Relaxed structures: SnSiO4

In SnSiO4, one O atom in 16 (3-fold site) was replaced by N, F or P. All runs used one cell of 24 atoms, in which the atoms and the lattice relaxed.

N substituting for O (3-fold site) in SnSiO4 (Cmmm), 1 in 16, spin-polarized, relaxed in PBE (VASP):
{"group": "Imm2", "cell": {"a": 6.535, "b": 11.939, "c": 6.351}, "sites": [["N", "2b", 0, 0.5, 0.2223], ["O", "2a", 0, 0, 0.2182], ["O", "2a", 0, 0, 0.7806], ["O", "2b", 0, 0.5, 0.778], ["O", "4d", 0, 0.2484, 0.2196], ["O", "4d", 0, 0.25, 0.7804], ["O", "8e", 0.1756, 0.1245, 0.4995], ["O", "8e", 0.1767, 0.3737, 0.5004], ["Si", "2a", 0, 0, 0.4988], ["Si", "2b", 0, 0.5, 0.5054], ["Si", "4d", 0, 0.2489, 0.4989], ["Sn", "4d", 0, 0.125, 0.9995], ["Sn", "4d", 0, 0.3746, 0.0001]]}

F substituting for O (3-fold site) in SnSiO4 (Cmmm), 1 in 16, relaxed in PBE (VASP):
{"group": "Imm2", "cell": {"a": 6.55, "b": 11.869, "c": 6.517}, "sites": [["F", "2b", 0, 0.5, 0.2458], ["O", "2a", 0, 0, 0.2188], ["O", "2a", 0, 0, 0.781], ["O", "2b", 0, 0.5, 0.7764], ["O", "4d", 0, 0.2466, 0.7755], ["O", "4d", 0, 0.251, 0.2195], ["O", "8e", 0.1753, 0.1235, 0.4983], ["O", "8e", 0.1755, 0.3751, 0.5017], ["Si", "2a", 0, 0, 0.4997], ["Si", "2b", 0, 0.5, 0.517], ["Si", "4d", 0, 0.25, 0.4975], ["Sn", "4d", 0, 0.1245, 0.0012], ["Sn", "4d", 0, 0.3721, 0.987]]}

P substituting for O (3-fold site) in SnSiO4 (Cmmm), 1 in 16, spin-polarized, relaxed in PBE (VASP):
24
Lattice="6.1406 0.1389 0 -0.1378 -7.1623 0.0003 -3.0014 3.512 -6.3784" pbc="T T T"
O 0.038 -1.805 -6.182
O 3.066 -1.213 -6.137
P -1.5 -4.043 -4.786
O 1.553 -3.582 -4.786
Si 0.218 -2.58 -4.786
Si 3.032 -0.068 -4.785
O -1.386 0.292 -4.786
O 1.307 0.342 -4.786
O 0.039 -1.804 -3.391
O 3.066 -1.214 -3.434
Sn -0.015 0.271 -3.178
Sn 2.874 -4.006 -3.072
O 2.99 1.105 -3.115
O -0.06 -4.926 -2.654
Si 3.005 -0.332 -1.964
O 1.312 -0.044 -1.653
O 1.588 -3.544 -1.551
O 4.728 0.107 -1.643
O 4.314 -3.556 -1.54
Si -0.134 -3.983 -1.229
O 3.08 -1.276 -0.539
O 5.991 -2.407 -0.079
Sn 6.013 -0.357 -0.122
Sn 2.985 -3.241 -0.016
